Pb6CdSe7 (I4/mmm)

Pb6CdSe7 was derived from Pb6CdTe7 (I4/mmm; itself made from PbTe by substitution) by replacing Te by Se.

VASP relaxed the cell in r2SCAN, with PBE PAW potentials (Se, Cd, Pb_d), a 450 eV cutoff, Gaussian smearing of 0.02 eV. That geometry also served for G0W0@r2SCAN (VASP). A copy was also relaxed with PBEsol (Quantum ESPRESSO).

Computing times, on virtual CPUs of a shared Intel Xeon server
Method | k-points | One run
r2SCAN (VASP) | 7×7×7 | not given
PBEsol (Quantum ESPRESSO) | 7×7×7 | 3.4 min on 16 CPUs
r2SCAN+rVV10 (VASP) | 7×7×7 | not given
HSE06 (VASP) | 4×4×4 | not given
G0W0@r2SCAN (VASP) | 2×2×2 | not given
evGW0@r2SCAN (VASP) | 2×2×2 | not given
One run is the wall time to compute the 14-atom cell from scratch, at fixed geometry with those k-points, plus any analysis of its bands, orbitals and charges, which differs between methods.

The G0W0@r2SCAN gap is rough, as its basis and k-mesh aren't fully converged. Spin-orbit coupling is left out of the properties listed below, though the crystal holds Pb.

Tetragonal, I4/mmm (No. 139), with a = 4.345 Å, c = 42.613 Å
Cd 2b (0, 0, 1/2)
Se 4e (0, 0, 0.4349), 2a (0, 0, 0), 4e (0, 0, 0.1425), 4e (0, 0, 0.2875)
Pb 4e (0, 0, 0.0680), 4e (0, 0, 0.3584), 4e (0, 0, 0.2131)

Cd has 6 Se at 2.77 to 3.07 Å; Pb has 6 Se at 2.90 to 3.26 Å.

At 0 K, the machine-learned potential PET-OMat-S finds it unstable, with imaginary vibration at the zone centre (down to 55i cm⁻¹).

Property | Method and value
Band gap (eV) | r2SCAN gives 0.81, G0W0@r2SCAN gives 0.93, PBEsol gives 0.30
Formation energy (eV/atom) | r2SCAN gives −0.663, PBEsol gives −0.516
Volume per atom (Å³) | r2SCAN gives 28.73, PBEsol gives 27.57
Harmonic-mean electron mass (m_e) | PBEsol gives 0.140
Harmonic-mean hole mass (m_e) | r2SCAN gives 0.21, PBEsol gives 0.15

In r2SCAN the gap is direct; the valence edge is mainly Se p and Pb s; the conduction edge is mainly Pb p and Se s. The self-consistent evGW0@r2SCAN in the program VASP gives a band gap of 0.95 eV.